Relaxed structures: RuSTe

In RuSTe, every Ru atom was replaced by Ir or Pt. Each began in the structure of RuSTe, and the atoms and the lattice relaxed within its symmetry.

PtSTe (Cm), relaxed in PBEsol (VASP):
{"group": "Cm", "cell": {"a": 18.8, "b": 3.815, "c": 5.364, "beta": 93.1}, "sites": [["Pt", "2a", 0.1632, 0.5, 0.9935], ["Pt", "2a", 0.3366, 0, 0.9552], ["Pt", "2a", 0.4987, 0.5, 0.5765], ["S", "2a", 0.1181, 0, 0.7635], ["S", "2a", 0.2271, 0, 0.1685], ["S", "2a", 0.455, 0, 0.8061], ["Te", "2a", 0.0469, 0.5, 0.2893], ["Te", "2a", 0.2735, 0.5, 0.6687], ["Te", "2a", 0.3809, 0.5, 0.2788]]}
